Relaxed structures: Rb2KNb3O9

Hydrostatic pressure was applied to Rb2KNb3O9. The atoms and the lattice relaxed at each pressure.

Rb2KNb3O9 (P3m1), relaxed in LDA (our DFT code):
{"group": "P3m1", "cell": {"a": 5.648, "c": 6.928}, "sites": [["K", "1a", 0, 0, 0.334], ["Nb", "1a", 0, 0, 0.8245], ["Nb", "1b", "1/3", "2/3", 0.1591], ["Nb", "1c", "2/3", "1/3", 0.4907], ["O", "3d", 0.1667, 0.3335, 0.0173], ["O", "3d", 0.3304, 0.1652, 0.6803], ["O", "3d", 0.5008, 0.0015, 0.3484], ["Rb", "1b", "1/3", "2/3", 0.6707], ["Rb", "1c", "2/3", "1/3", 0.0033]]}

Rb2KNb3O9 (P3m1), relaxed in OFR2 (VASP):
{"group": "P3m1", "cell": {"a": 5.721, "c": 7.032}, "sites": [["K", "1b", "1/3", "2/3", 0.6671], ["Nb", "1a", 0, 0, 0.5143], ["Nb", "1b", "1/3", "2/3", 0.1807], ["Nb", "1c", "2/3", "1/3", 0.8458], ["O", "3d", 0.1693, 0.3385, 0.3177], ["O", "3d", 0.3294, 0.1647, 0.6496], ["O", "3d", 0.5013, 0.0026, 0.9806], ["Rb", "1a", 0, 0, 0.9979], ["Rb", "1c", "2/3", "1/3", 0.3304]]}

Rb2KNb3O9 (P3m1), at 3 GPa, relaxed in HSE06 (VASP):
{"group": "P3m1", "cell": {"a": 5.684, "c": 6.993}, "sites": [["K", "1a", 0, 0, 0.3332], ["Nb", "1a", 0, 0, 0.819], ["Nb", "1b", "1/3", "2/3", 0.1539], ["Nb", "1c", "2/3", "1/3", 0.4853], ["O", "3d", 0.1685, 0.337, 0.0195], ["O", "3d", 0.3269, 0.1635, 0.6824], ["O", "3d", 0.5025, 0.005, 0.3505], ["Rb", "1b", "1/3", "2/3", 0.6697], ["Rb", "1c", "2/3", "1/3", 0.0022]]}

Rb2KNb3O9 (P3m1), at 3 GPa, relaxed in PBEsol (VASP):
{"group": "P3m1", "cell": {"a": 5.668, "c": 6.954}, "sites": [["K", "1b", "1/3", "2/3", 0.6653], ["Nb", "1a", 0, 0, 0.5102], ["Nb", "1b", "1/3", "2/3", 0.1764], ["Nb", "1c", "2/3", "1/3", 0.8418], ["O", "3d", 0.1683, 0.3367, 0.3195], ["O", "3d", 0.3314, 0.1657, 0.6513], ["O", "3d", 0.5003, 0.0005, 0.9825], ["Rb", "1a", 0, 0, 0.9967], ["Rb", "1c", "2/3", "1/3", 0.3291]]}

Rb2KNb3O9 (P3m1), at 3 GPa, relaxed in r2SCAN (VASP):
{"group": "P3m1", "cell": {"a": 5.7, "c": 7.003}, "sites": [["K", "1a", 0, 0, 0.3338], ["Nb", "1a", 0, 0, 0.8205], ["Nb", "1b", "1/3", "2/3", 0.1554], ["Nb", "1c", "2/3", "1/3", 0.4868], ["O", "3d", 0.1678, 0.3355, 0.0189], ["O", "3d", 0.3282, 0.1641, 0.6816], ["O", "3d", 0.5018, 0.0036, 0.3498], ["Rb", "1b", "1/3", "2/3", 0.6703], ["Rb", "1c", "2/3", "1/3", 0.0026]]}

Rb2KNb3O9 (P3m1), at 3 GPa, relaxed in LDA (our DFT code):
{"group": "P3m1", "cell": {"a": 5.614, "c": 6.881}, "sites": [["K", "1a", 0, 0, 0.3354], ["Nb", "1a", 0, 0, 0.827], ["Nb", "1b", "1/3", "2/3", 0.1615], ["Nb", "1c", "2/3", "1/3", 0.4931], ["O", "3d", 0.1661, 0.3321, 0.0162], ["O", "3d", 0.3315, 0.1658, 0.6791], ["O", "3d", 0.5002, 0.0003, 0.3473], ["Rb", "1b", "1/3", "2/3", 0.6716], ["Rb", "1c", "2/3", "1/3", 0.004]]}

Rb2KNb3O9 (P3m1), at 6 GPa, relaxed in HSE06 (VASP):
{"group": "P3m1", "cell": {"a": 5.643, "c": 6.936}, "sites": [["K", "1b", "1/3", "2/3", 0.6654], ["Nb", "1a", 0, 0, 0.5122], ["Nb", "1b", "1/3", "2/3", 0.1784], ["Nb", "1c", "2/3", "1/3", 0.8437], ["O", "3d", 0.1691, 0.3381, 0.3189], ["O", "3d", 0.3301, 0.165, 0.6506], ["O", "3d", 0.5009, 0.0018, 0.9817], ["Rb", "1a", 0, 0, 0.997], ["Rb", "1c", "2/3", "1/3", 0.3293]]}

Rb2KNb3O9 (P3m1), at 6 GPa, relaxed in PBEsol (VASP):
{"group": "P3m1", "cell": {"a": 5.633, "c": 6.906}, "sites": [["K", "1a", 0, 0, 0.3359], ["Nb", "1a", 0, 0, 0.826], ["Nb", "1b", "1/3", "2/3", 0.1605], ["Nb", "1c", "2/3", "1/3", 0.4921], ["O", "3d", 0.1662, 0.3325, 0.0164], ["O", "3d", 0.3312, 0.1656, 0.6793], ["O", "3d", 0.5003, 0.0006, 0.3476], ["Rb", "1b", "1/3", "2/3", 0.6718], ["Rb", "1c", "2/3", "1/3", 0.004]]}

Rb2KNb3O9 (P3m1), at 6 GPa, relaxed in r2SCAN (VASP):
{"group": "P3m1", "cell": {"a": 5.661, "c": 6.949}, "sites": [["K", "1a", 0, 0, 0.3351], ["Nb", "1a", 0, 0, 0.823], ["Nb", "1b", "1/3", "2/3", 0.1577], ["Nb", "1c", "2/3", "1/3", 0.4891], ["O", "3d", 0.1669, 0.3339, 0.0178], ["O", "3d", 0.3296, 0.1648, 0.6804], ["O", "3d", 0.501, 0.0021, 0.3488], ["Rb", "1b", "1/3", "2/3", 0.6712], ["Rb", "1c", "2/3", "1/3", 0.0034]]}

Rb2KNb3O9 (P3m1), at 6 GPa, relaxed in LDA (our DFT code):
{"group": "P3m1", "cell": {"a": 5.584, "c": 6.841}, "sites": [["K", "1b", "1/3", "2/3", 0.6635], ["Nb", "1a", 0, 0, 0.5048], ["Nb", "1b", "1/3", "2/3", 0.1708], ["Nb", "1c", "2/3", "1/3", 0.8364], ["O", "3d", 0.0021, 0.5011, 0.9848], ["O", "3d", 0.1672, 0.3344, 0.322], ["O", "3d", 0.3339, 0.1669, 0.6536], ["Rb", "1a", 0, 0, 0.9953], ["Rb", "1c", "2/3", "1/3", 0.3277]]}

Rb2KNb3O9 (P3m1), at 12 GPa, relaxed in HSE06 (VASP):
{"group": "P3m1", "cell": {"a": 5.579, "c": 6.847}, "sites": [["K", "1a", 0, 0, 0.3366], ["Nb", "1a", 0, 0, 0.8262], ["Nb", "1b", "1/3", "2/3", 0.1606], ["Nb", "1c", "2/3", "1/3", 0.4922], ["O", "3d", 0.1663, 0.3325, 0.0164], ["O", "3d", 0.3308, 0.1654, 0.6789], ["O", "3d", 0.5004, 0.0008, 0.3474], ["Rb", "1b", "1/3", "2/3", 0.6722], ["Rb", "1c", "2/3", "1/3", 0.0043]]}

Rb2KNb3O9 (P3m1), at 12 GPa, relaxed in PBEsol (VASP):
{"group": "P3m1", "cell": {"a": 5.575, "c": 6.829}, "sites": [["K", "1b", "1/3", "2/3", 0.6623], ["Nb", "1a", 0, 0, 0.5041], ["Nb", "1b", "1/3", "2/3", 0.17], ["Nb", "1c", "2/3", "1/3", 0.8357], ["O", "3d", 0.0027, 0.5013, 0.9852], ["O", "3d", 0.167, 0.3341, 0.3226], ["O", "3d", 0.3343, 0.1672, 0.6541], ["Rb", "1a", 0, 0, 0.9949], ["Rb", "1c", "2/3", "1/3", 0.327]]}

Rb2KNb3O9 (P3m1), at 12 GPa, relaxed in r2SCAN (VASP):
{"group": "P3m1", "cell": {"a": 5.6, "c": 6.865}, "sites": [["K", "1a", 0, 0, 0.337], ["Nb", "1a", 0, 0, 0.8273], ["Nb", "1b", "1/3", "2/3", 0.1617], ["Nb", "1c", "2/3", "1/3", 0.4932], ["O", "3d", 0.1658, 0.3316, 0.016], ["O", "3d", 0.3315, 0.1658, 0.6783], ["O", "3d", 0.5, 0, 0.3469], ["Rb", "1b", "1/3", "2/3", 0.6726], ["Rb", "1c", "2/3", "1/3", 0.0046]]}

Rb2KNb3O9 (P3m1), at 12 GPa, relaxed in OFR2 (VASP):
{"group": "P3m1", "cell": {"a": 5.583, "c": 6.84}, "sites": [["K", "1b", "1/3", "2/3", 0.6628], ["Nb", "1a", 0, 0, 0.5059], ["Nb", "1b", "1/3", "2/3", 0.1718], ["Nb", "1c", "2/3", "1/3", 0.8375], ["O", "3d", 0.0028, 0.5014, 0.9844], ["O", "3d", 0.167, 0.3341, 0.322], ["O", "3d", 0.3344, 0.1672, 0.6534], ["Rb", "1a", 0, 0, 0.9952], ["Rb", "1c", "2/3", "1/3", 0.3272]]}
